Relaxed structures: Sc3NbPd12

One point defect at a time was put into Sc3NbPd12: Sc-on-Pd antisite (site 1 of 5); Pd vacancy (site 3 of 5). The perfect cell has 32 atoms. Its lattice was held, and the atoms relaxed.

Sc3NbPd12 (P4/mmm), relaxed in r2SCAN+D3(BJ)-ATM:
{"group": "P4/mmm", "cell": {"a": 3.949, "c": 15.835}, "sites": [["Nb", "1b", 0, 0, 0.5], ["Pd", "1c", 0.5, 0.5, 0], ["Pd", "1d", 0.5, 0.5, 0.5], ["Pd", "2h", 0.5, 0.5, 0.2532], ["Pd", "4i", 0, 0.5, 0.1263], ["Pd", "4i", 0, 0.5, 0.3798], ["Sc", "1a", 0, 0, 0], ["Sc", "2g", 0, 0, 0.2467]]}

A neutral Sc-on-Pd antisite (site 1 of 5) in Sc3NbPd12 (P4/mmm), 32-atom cell, relaxed in r2SCAN:
{"group": "I4/mmm", "cell": {"a": 5.6, "c": 31.759}, "sites": [["Nb", "4d", 0, 0.5, 0.25], ["Pd", "2b", 0, 0, 0.5], ["Pd", "4e", 0, 0, 0.1252], ["Pd", "4e", 0, 0, 0.2501], ["Pd", "4e", 0, 0, 0.3733], ["Pd", "16m", 0.2486, 0.2486, 0.4382], ["Pd", "16m", 0.2494, 0.2494, 0.1897], ["Sc", "2a", 0, 0, 0], ["Sc", "4c", 0, 0.5, 0], ["Sc", "8g", 0, 0.5, 0.1242]]}

A neutral Sc-on-Pd antisite (site 1 of 5) in Sc3NbPd12 (P4/mmm), 32-atom cell, relaxed in PBEsol:
{"group": "I4/mmm", "cell": {"a": 5.56, "c": 31.518}, "sites": [["Nb", "4d", 0, 0.5, 0.25], ["Pd", "2b", 0, 0, 0.5], ["Pd", "4e", 0, 0, 0.1252], ["Pd", "4e", 0, 0, 0.2501], ["Pd", "4e", 0, 0, 0.3733], ["Pd", "16m", 0.2485, 0.2485, 0.4381], ["Pd", "16m", 0.2494, 0.2494, 0.1896], ["Sc", "2a", 0, 0, 0], ["Sc", "4c", 0, 0.5, 0], ["Sc", "8g", 0, 0.5, 0.1241]]}

A neutral Sc-on-Pd antisite (site 1 of 5) in Sc3NbPd12 (P4/mmm), 32-atom cell, relaxed in r2SCAN+D3(BJ)-ATM:
{"group": "I4/mmm", "cell": {"a": 5.585, "c": 31.67}, "sites": [["Nb", "4d", 0, 0.5, 0.25], ["Pd", "2b", 0, 0, 0.5], ["Pd", "4e", 0, 0, 0.1252], ["Pd", "4e", 0, 0, 0.2501], ["Pd", "4e", 0, 0, 0.3733], ["Pd", "16m", 0.2486, 0.2486, 0.4382], ["Pd", "16m", 0.2494, 0.2494, 0.1896], ["Sc", "2a", 0, 0, 0], ["Sc", "4c", 0, 0.5, 0], ["Sc", "8g", 0, 0.5, 0.1242]]}

A neutral Pd vacancy (site 3 of 5) in Sc3NbPd12 (P4/mmm), 32-atom cell, relaxed in r2SCAN:
{"group": "I4mm", "cell": {"a": 5.6, "c": 31.759}, "sites": [["Nb", "4b", 0, 0.5, 0.2493], ["Pd", "2a", 0, 0, 0.0011], ["Pd", "2a", 0, 0, 0.2489], ["Pd", "2a", 0, 0, 0.3733], ["Pd", "2a", 0, 0, 0.5007], ["Pd", "2a", 0, 0, 0.6267], ["Pd", "2a", 0, 0, 0.7498], ["Pd", "2a", 0, 0, 0.8734], ["Pd", "8c", 0.2482, 0.2482, 0.0643], ["Pd", "8c", 0.2496, 0.2496, 0.1889], ["Pd", "8c", 0.2497, 0.2497, 0.3096], ["Pd", "8c", 0.25, 0.25, 0.4372], ["Sc", "4b", 0, 0.5, 0.0002], ["Sc", "4b", 0, 0.5, 0.1235], ["Sc", "4b", 0, 0.5, 0.3767]]}

A neutral Pd vacancy (site 3 of 5) in Sc3NbPd12 (P4/mmm), 32-atom cell, relaxed in PBEsol:
{"group": "I4mm", "cell": {"a": 5.56, "c": 31.518}, "sites": [["Nb", "4b", 0, 0.5, 0.2494], ["Pd", "2a", 0, 0, 0.001], ["Pd", "2a", 0, 0, 0.249], ["Pd", "2a", 0, 0, 0.3734], ["Pd", "2a", 0, 0, 0.5007], ["Pd", "2a", 0, 0, 0.6266], ["Pd", "2a", 0, 0, 0.7499], ["Pd", "2a", 0, 0, 0.8735], ["Pd", "8c", 0.2483, 0.2483, 0.0642], ["Pd", "8c", 0.2497, 0.2497, 0.1889], ["Pd", "8c", 0.2497, 0.2497, 0.3097], ["Pd", "8c", 0.25, 0.25, 0.4372], ["Sc", "4b", 0, 0.5, 0.0002], ["Sc", "4b", 0, 0.5, 0.1236], ["Sc", "4b", 0, 0.5, 0.3766]]}

A neutral Pd vacancy (site 3 of 5) in Sc3NbPd12 (P4/mmm), 32-atom cell, relaxed in r2SCAN+D3(BJ)-ATM:
{"group": "I4mm", "cell": {"a": 5.585, "c": 31.67}, "sites": [["Nb", "4b", 0, 0.5, 0.2493], ["Pd", "2a", 0, 0, 0.0011], ["Pd", "2a", 0, 0, 0.2489], ["Pd", "2a", 0, 0, 0.3733], ["Pd", "2a", 0, 0, 0.5008], ["Pd", "2a", 0, 0, 0.6267], ["Pd", "2a", 0, 0, 0.7498], ["Pd", "2a", 0, 0, 0.8734], ["Pd", "8c", 0.248, 0.248, 0.0644], ["Pd", "8c", 0.2494, 0.2494, 0.1888], ["Pd", "8c", 0.2498, 0.2498, 0.3096], ["Pd", "8c", 0.2499, 0.2499, 0.4372], ["Sc", "4b", 0, 0.5, 0.0002], ["Sc", "4b", 0, 0.5, 0.1236], ["Sc", "4b", 0, 0.5, 0.3766]]}
